Relaxed structures: CoSi

Biaxial strain was applied to CoSi in the (001) plane. Positive strain is tensile. The atoms and the rest of the lattice relaxed, so that the only stress is the imposed one.

CoSi (Pm-3m), spin-polarized, relaxed in WC (GPAW):
{"group": "Pm-3m", "cell": {"a": 2.766}, "sites": [["Co", "1a", 0, 0, 0], ["Si", "1b", 0.5, 0.5, 0.5]]}

CoSi (Pm-3m), spin-polarized, relaxed in r2SCAN+rVV10 (VASP):
{"group": "Pm-3m", "cell": {"a": 2.758}, "sites": [["Co", "1a", 0, 0, 0], ["Si", "1b", 0.5, 0.5, 0.5]]}

CoSi (Pm-3m), spin-polarized, relaxed in r2SCAN-L (VASP):
{"group": "Pm-3m", "cell": {"a": 2.768}, "sites": [["Co", "1a", 0, 0, 0], ["Si", "1b", 0.5, 0.5, 0.5]]}

CoSi (Pm-3m), -1.5% biaxial strain in the (001) plane, spin-polarized, relaxed in r2SCAN (VASP):
{"group": "P4/mmm", "cell": {"a": 2.721, "c": 2.809}, "sites": [["Co", "1a", 0, 0, 0], ["Si", "1d", 0.5, 0.5, 0.5]]}

CoSi (Pm-3m), -1.5% biaxial strain in the (001) plane, spin-polarized, relaxed in PBEsol (VASP):
{"group": "P4/mmm", "cell": {"a": 2.712, "c": 2.846}, "sites": [["Co", "1a", 0, 0, 0], ["Si", "1d", 0.5, 0.5, 0.5]]}

CoSi (Pm-3m), -1.5% biaxial strain in the (001) plane, spin-polarized, relaxed in WC (GPAW):
{"group": "P4/mmm", "cell": {"a": 2.725, "c": 2.859}, "sites": [["Co", "1a", 0, 0, 0], ["Si", "1d", 0.5, 0.5, 0.5]]}

CoSi (Pm-3m), -1.5% biaxial strain in the (001) plane, spin-polarized, relaxed in r2SCAN+rVV10 (VASP):
{"group": "P4/mmm", "cell": {"a": 2.717, "c": 2.804}, "sites": [["Co", "1a", 0, 0, 0], ["Si", "1d", 0.5, 0.5, 0.5]]}

CoSi (Pm-3m), -1.5% biaxial strain in the (001) plane, spin-polarized, relaxed in r2SCAN-L (VASP):
{"group": "P4/mmm", "cell": {"a": 2.726, "c": 2.846}, "sites": [["Co", "1a", 0, 0, 0], ["Si", "1d", 0.5, 0.5, 0.5]]}

CoSi (Pm-3m), -3% biaxial strain in the (001) plane, spin-polarized, relaxed in r2SCAN (VASP):
{"group": "P4/mmm", "cell": {"a": 2.679, "c": 2.886}, "sites": [["Co", "1a", 0, 0, 0], ["Si", "1d", 0.5, 0.5, 0.5]]}

CoSi (Pm-3m), -3% biaxial strain in the (001) plane, spin-polarized, relaxed in PBEsol (VASP):
{"group": "P4/mmm", "cell": {"a": 2.67, "c": 2.92}, "sites": [["Co", "1a", 0, 0, 0], ["Si", "1d", 0.5, 0.5, 0.5]]}

CoSi (Pm-3m), -3% biaxial strain in the (001) plane, spin-polarized, relaxed in WC (GPAW):
{"group": "P4/mmm", "cell": {"a": 2.683, "c": 2.934}, "sites": [["Co", "1a", 0, 0, 0], ["Si", "1d", 0.5, 0.5, 0.5]]}

CoSi (Pm-3m), -3% biaxial strain in the (001) plane, spin-polarized, relaxed in r2SCAN+rVV10 (VASP):
{"group": "P4/mmm", "cell": {"a": 2.675, "c": 2.882}, "sites": [["Co", "1a", 0, 0, 0], ["Si", "1d", 0.5, 0.5, 0.5]]}

CoSi (Pm-3m), -3% biaxial strain in the (001) plane, spin-polarized, relaxed in r2SCAN-L (VASP):
{"group": "P4/mmm", "cell": {"a": 2.685, "c": 2.92}, "sites": [["Co", "1a", 0, 0, 0], ["Si", "1d", 0.5, 0.5, 0.5]]}

CoSi (Pm-3m), -4.5% biaxial strain in the (001) plane, spin-polarized, relaxed in r2SCAN (VASP):
{"group": "P4/mmm", "cell": {"a": 2.638, "c": 2.956}, "sites": [["Co", "1a", 0, 0, 0], ["Si", "1d", 0.5, 0.5, 0.5]]}

CoSi (Pm-3m), -4.5% biaxial strain in the (001) plane, spin-polarized, relaxed in PBEsol (VASP):
{"group": "P4/mmm", "cell": {"a": 2.629, "c": 2.999}, "sites": [["Co", "1a", 0, 0, 0], ["Si", "1d", 0.5, 0.5, 0.5]]}

CoSi (Pm-3m), -4.5% biaxial strain in the (001) plane, spin-polarized, relaxed in WC (GPAW):
{"group": "P4/mmm", "cell": {"a": 2.642, "c": 3.014}, "sites": [["Co", "1a", 0, 0, 0], ["Si", "1d", 0.5, 0.5, 0.5]]}

CoSi (Pm-3m), -4.5% biaxial strain in the (001) plane, spin-polarized, relaxed in r2SCAN+rVV10 (VASP):
{"group": "P4/mmm", "cell": {"a": 2.634, "c": 2.951}, "sites": [["Co", "1a", 0, 0, 0], ["Si", "1d", 0.5, 0.5, 0.5]]}

CoSi (Pm-3m), -4.5% biaxial strain in the (001) plane, spin-polarized, relaxed in r2SCAN-L (VASP):
{"group": "P4/mmm", "cell": {"a": 2.643, "c": 2.993}, "sites": [["Co", "1a", 0, 0, 0], ["Si", "1d", 0.5, 0.5, 0.5]]}

CoSi (Pm-3m), -4.5% biaxial strain in the (001) plane, other dimensions held, spin-polarized, relaxed in r2SCAN (VASP):
{"group": "P4/mmm", "cell": {"a": 2.638, "c": 2.762}, "sites": [["Co", "1a", 0, 0, 0], ["Si", "1d", 0.5, 0.5, 0.5]]}

CoSi (Pm-3m), -4.5% biaxial strain in the (001) plane, other dimensions held, spin-polarized, relaxed in PBEsol (VASP):
{"group": "P4/mmm", "cell": {"a": 2.629, "c": 2.753}, "sites": [["Co", "1a", 0, 0, 0], ["Si", "1d", 0.5, 0.5, 0.5]]}

CoSi (Pm-3m), -4.5% biaxial strain in the (001) plane, other dimensions held, spin-polarized, relaxed in WC (GPAW):
{"group": "P4/mmm", "cell": {"a": 2.642, "c": 2.766}, "sites": [["Co", "1a", 0, 0, 0], ["Si", "1d", 0.5, 0.5, 0.5]]}

CoSi (Pm-3m), -4.5% biaxial strain in the (001) plane, other dimensions held, spin-polarized, relaxed in r2SCAN+rVV10 (VASP):
{"group": "P4/mmm", "cell": {"a": 2.634, "c": 2.758}, "sites": [["Co", "1a", 0, 0, 0], ["Si", "1d", 0.5, 0.5, 0.5]]}

CoSi (Pm-3m), -4.5% biaxial strain in the (001) plane, other dimensions held, spin-polarized, relaxed in r2SCAN-L (VASP):
{"group": "P4/mmm", "cell": {"a": 2.643, "c": 2.768}, "sites": [["Co", "1a", 0, 0, 0], ["Si", "1d", 0.5, 0.5, 0.5]]}
